Tetragonal AgCuAsO4 from first principles

The starting structure is a calculated one from the Alexandria database (agm005049546).

We optimised the atoms and lattice with plane-wave r2SCAN in our DFT code, keeping the symmetry. For comparison we relaxed it with the hybrid HSE06 (our DFT code) and PBEsol (our DFT code).

Computing times, on virtual CPUs of a shared Intel Xeon server
Method | k-points | One run
r2SCAN (our DFT code) | 7×7×7 | 3.3 min on 1 CPU
PBEsol (our DFT code) | 7×7×7 | 96 s on 1 CPU
r2SCAN-L (VASP) | 7×7×7 | not given
r2SCAN+D3(BJ) (our DFT code) | 7×7×7 | 89 s on 1 CPU
HSE06 (our DFT code) | 3×3×3 | 88 s on 1 CPU
HISS (our DFT code) | 3×3×3 | 79 s on 1 CPU
PBEsol+DMFT (w2dynamics) | 8×8×8 | not given
One run is the wall time to compute the 7-atom cell from scratch, at fixed geometry with those k-points, plus any analysis of its bands, orbitals and charges, which differs between methods. Semilocal runs correct the energies, forces and stresses of HSE06 (our DFT code) and HISS (our DFT code) for a coarse k-mesh, and a single run's time leaves them out. DMFT's k-points and times are for primitive cells, which can have fewer atoms, and one run covers its bands and all the iterations of its loop.

The HSE06 k-mesh is coarse, which can put its gap about 0.05 eV off. Bulk AgCuAsO4 was computed with parallel spins. At its relaxed geometry under PBEsol, the lower of two antiparallel starts ends within 15 meV per magnetic atom, so the true order is left open. That test may not hold for r2SCAN, which finds much larger moments.

The crystal is tetragonal (I-4). Its primitive cell in POSCAR format:
AgCuAsO4
1.0
-2.8335 2.9462 -2.8335
2.8335 2.9462 2.8335
2.8335 -2.9462 -2.8335
O Cu As Ag
4 1 1 1
Direct
0.8866 0.444 0.1529
0.2663 0.1134 0.5574
0.2911 0.7337 0.8471
0.556 0.7089 0.4426
0.5 0.5 0
0.25 0.75 0.5
0 0 0

Cu has 4 O at 1.95 Å; Ag has 4 O at 2.37 Å; As has 4 O at 1.70 Å.

Property | r2SCAN | HSE06 | PBEsol
Band gap (eV) | 0.53 | 2.76 | 0.00
Formation energy (eV/atom) | −0.921 | −0.886 | −0.780
Spin moment per atom (μB) | 0.14 | 0.14 | 0.13
Volume per atom (Å³) | 13.52 | 14.48 | 13.23
Bulk modulus (GPa) | n/a | n/a | 66
Harmonic-mean electron mass (m_e) | 2.337 | n/a | n/a

In r2SCAN the valence edge is mainly O p and Ag d; the conduction edge is mainly Cu d and O p. The hybrid HISS in our DFT code disagrees on the band gap, giving 3.87 eV. The machine-learned potential SevenNet-0 disagrees on the bulk modulus, giving 44 GPa. Dynamical mean-field theory (PBEsol+DMFT in w2dynamics; U = 9.4 eV and J = 0.98 eV on Cu d; a static U of 2 eV on As p and 8 eV on O p) describes the paramagnet at 600 K. Such results depend on U and J, and a gap is typically 0.6 eV off. The paramagnet is an insulator, whose states are 3% Cu d just below the gap and 61% just above. It has a gap of about 2.2 eV and unscreened d moments of up to 0.9 μB.

At 0 K, r2SCAN finds no imaginary vibration at the zone centre.